Hexagonal ScTiN from first principles

This crystal was modelled from ScZrN (P-6m2) by replacing Zr by Ti.

Our DFT code relaxed the cell in r2SCAN, with our DFT code's soft PAW datasets, plane waves to 500 eV, Gaussian smearing of 0.1 eV. A copy was also relaxed with the hybrid HSE06 (our DFT code).

Computing times, on virtual CPUs of a shared AMD EPYC server
Method | k-points | One run
r2SCAN (our DFT code) | 13×13×4 | 41 s on 1 CPU
r2SCAN+D3(BJ)-ATM (our DFT code) | 13×13×4 | 25 s on 1 CPU
MS1 (VASP) | 13×13×4 | not given
HSE06 (our DFT code) | 11×11×3 | 88 s on 2 CPUs
HISS+SOC (our DFT code) | 11×11×3 | 3.1 min on 8 CPUs
One run is the wall time to compute the 6-atom cell from scratch, at fixed geometry with those k-points, plus any analysis of its bands, orbitals and charges, which differs between methods.

The plasma energy is the unscreened one, from the bands' slopes on the Fermi surface, which was sampled on a fine grid of its own, and not on the k-mesh. It is not the plasmon's energy, which is shifted by transitions between bands. Among metals that have been measured, Drude fits to optical data mostly come within 10% of such values for simple and noble metals. They are up to about 40% lower for transition metals and their compounds, and lower still for strongly correlated ones. The mean over directions is a root mean square. The resistivity is only the part that phonons cause in a perfect, ordered crystal, by the Boltzmann equation with harmonic phonons and no thermal expansion. In tests, half of 74 compounds measured 1.1 to 2 times r2SCAN's value, or 1.2 to 2.1 times PBEsol's, in part from their defects. A quarter measured more, carbides often several times as much, and a few about a third less than was computed. The mean over directions is the inverse of the mean conductivity, and is near a polycrystal's value. HSE06 tends to make a metal's bands too wide and its moments too large, so a GGA is often nearer to measurement.

Method | Formation energy (eV/atom) | Volume per atom (Å³) | Resistivity from phonons at 300 K (mean over directions), in μΩ cm | Drude plasma energy (mean over directions), in eV
r2SCAN | −1.286 | 13.91 | 32.0 | 2.28
HSE06 | −1.220 | 13.76 | n/a | n/a

It has no band gap in r2SCAN, and the states at the Fermi level are mainly Ti d and Sc d. It has none in HSE06 or HISS+SOC either.

At 0 K, r2SCAN finds no imaginary vibration in a supercell of 300 atoms.

data_ScTiN
_symmetry_space_group_name_H-M 'P-6m2'
_symmetry_Int_Tables_number 187
_cell_length_a 3.062
_cell_length_b 3.062
_cell_length_c 10.28
_cell_angle_alpha 90
_cell_angle_beta 90
_cell_angle_gamma 120
loop_
_atom_site_label
_atom_site_fract_x
_atom_site_fract_y
_atom_site_fract_z
N1 0.6667 0.3333 0.1242
Sc1 0 0 0.2422
Ti1 0.3333 0.6667 0
Ti2 0.3333 0.6667 0.5